Relaxed structures: CaZrIr2

In CaZrIr2, every Ir atom was replaced by Co or Pd. Each began in the structure of CaZrIr2, and the atoms and the lattice relaxed within its symmetry.

CaZrIr2 (P4/mmm), relaxed in HSE12:
{"group": "P4/mmm", "cell": {"a": 3.218, "c": 7.204}, "sites": [["Ca", "1a", 0, 0, 0], ["Ir", "2h", 0.5, 0.5, 0.2832], ["Zr", "1b", 0, 0, 0.5]]}

CaZrCo2 (P4/mmm), spin-polarized, relaxed in PBEsol:
{"group": "P4/mmm", "cell": {"a": 3.172, "c": 6.69}, "sites": [["Ca", "1a", 0, 0, 0], ["Co", "2h", 0.5, 0.5, 0.2936], ["Zr", "1b", 0, 0, 0.5]]}

CaZrCo2 (P4/mmm), spin-polarized, relaxed in HSE06 (doubtful):
{"group": "P4/mmm", "cell": {"a": 3.343, "c": 7.057}, "sites": [["Ca", "1a", 0, 0, 0], ["Co", "2h", 0.5, 0.5, 0.2946], ["Zr", "1b", 0, 0, 0.5]]}

CaZrCo2 (P4/mmm), spin-polarized, relaxed in HSE12 (doubtful):
{"group": "P4/mmm", "cell": {"a": 3.363, "c": 7.079}, "sites": [["Ca", "1a", 0, 0, 0], ["Co", "2h", 0.5, 0.5, 0.2943], ["Zr", "1b", 0, 0, 0.5]]}

CaZrPd2 (P4/mmm), relaxed in HSE06:
{"group": "P4/mmm", "cell": {"a": 3.401, "c": 7.195}, "sites": [["Ca", "1a", 0, 0, 0], ["Pd", "2h", 0.5, 0.5, 0.2983], ["Zr", "1b", 0, 0, 0.5]]}

CaZrPd2 (P4/mmm), relaxed in HSE12:
{"group": "P4/mmm", "cell": {"a": 3.4, "c": 7.198}, "sites": [["Ca", "1a", 0, 0, 0], ["Pd", "2h", 0.5, 0.5, 0.2984], ["Zr", "1b", 0, 0, 0.5]]}

CaZrCo2 (P4/mmm), held on the lattice of CaZrIr2, spin-polarized, relaxed in r2SCAN:
{"group": "P4/mmm", "cell": {"a": 3.24, "c": 7.169}, "sites": [["Ca", "1a", 0, 0, 0], ["Co", "2h", 0.5, 0.5, 0.2999], ["Zr", "1b", 0, 0, 0.5]]}

CaZrCo2 (P4/mmm), held on the lattice of CaZrIr2, spin-polarized, relaxed in PBEsol:
{"group": "P4/mmm", "cell": {"a": 3.214, "c": 7.118}, "sites": [["Ca", "1a", 0, 0, 0], ["Co", "2h", 0.5, 0.5, 0.3036], ["Zr", "1b", 0, 0, 0.5]]}

CaZrCo2 (P4/mmm), held on the lattice of CaZrIr2, spin-polarized, relaxed in HSE06 (doubtful):
{"group": "P4/mmm", "cell": {"a": 3.223, "c": 7.207}, "sites": [["Ca", "1a", 0, 0, 0], ["Co", "2h", 0.5, 0.5, 0.2913], ["Zr", "1b", 0, 0, 0.5]]}

CaZrCo2 (P4/mmm), held on the lattice of CaZrIr2, spin-polarized, relaxed in HSE12 (doubtful):
{"group": "P4/mmm", "cell": {"a": 3.218, "c": 7.204}, "sites": [["Ca", "1a", 0, 0, 0], ["Co", "2h", 0.5, 0.5, 0.2888], ["Zr", "1b", 0, 0, 0.5]]}
